Computed properties of K2PdS2 (Pbam)

This crystal was built from K2PdS2 (Immm) by relaxing it anew from a structure of space group Pbam.

Structure relaxed by r2SCAN in the program VASP. Also run on that structure: the hybrid HSE06 (VASP). Relaxed separately: PBEsol (VASP) and the machine-learned potential PET-OMAD-S.

Computing times, on virtual CPUs of a shared Intel Xeon server
Method | k-points | One run
r2SCAN (VASP) | 4×3×7 | not given
r2SCAN (GPAW) | 4×3×7 | 3.5 min on 8 CPUs
PBEsol (VASP) | 4×3×7 | not given
rSCAN (GPAW) | 4×3×7 | 3.9 min on 8 CPUs
OFR2 (VASP) | 4×3×7 | not given
RS-DDH (VASP) | 2×2×4 | not given
HSE06 (VASP) | 3×2×4 | not given
PET-OMAD-S | n/a | under 1 s on 1 CPU
One run is the wall time to compute the 10-atom cell from scratch, at fixed geometry with those k-points, plus any analysis of its bands, orbitals and charges, which differs between methods. One run of RS-DDH (VASP) leaves out the run for its permittivity. Semilocal runs correct the energies, forces and stresses of HSE06 (VASP) for a coarse k-mesh, and a single run's time leaves them out.

The formation energy's elemental references include the S8 molecule. The HSE06 k-mesh is coarse, which can put its gap about 0.05 eV off.

The crystal is orthorhombic (Pbam). Its primitive cell in POSCAR format:
K2PdS2
1.0
6.8993 0 0
0 9.9707 0
0 0 3.5534
S K Pd
4 4 2
Direct
0.2038 0.0714 0.5
0.7962 0.9286 0.5
0.7038 0.4286 0.5
0.2962 0.5714 0.5
0.0769 0.3328 0
0.9231 0.6672 0
0.5769 0.1672 0
0.4231 0.8328 0
0 0 0
0.5 0.5 0

Property | r2SCAN | HSE06 | PBEsol | PET-OMAD-S
Band gap (eV) | 1.26 | 2.22 | 1.03 | n/a
Formation energy (eV/atom) | −1.065 | n/a | −0.916 | −0.920
Volume per atom (Å³) | 24.44 | n/a | 23.91 | 23.86
Bulk modulus (GPa) | 37 | n/a | 36 | 34
Harmonic-mean electron mass (m_e) | 0.822 | n/a | n/a | n/a
Harmonic-mean hole mass (m_e) | 1.34 | n/a | 1.26 | n/a
Shear modulus (GPa) | 18 | n/a | 16 | 16
Debye temperature from elasticity (K) | 262 | n/a | 251 | 250

In r2SCAN the gap is indirect; the valence edge is mainly Pd d and S p; the conduction edge is mainly Pd d and S p.

At 0 K, PBEsol finds no imaginary vibration at the zone centre. In r2SCAN another structure, of space group Immm, lies 23 meV/atom lower.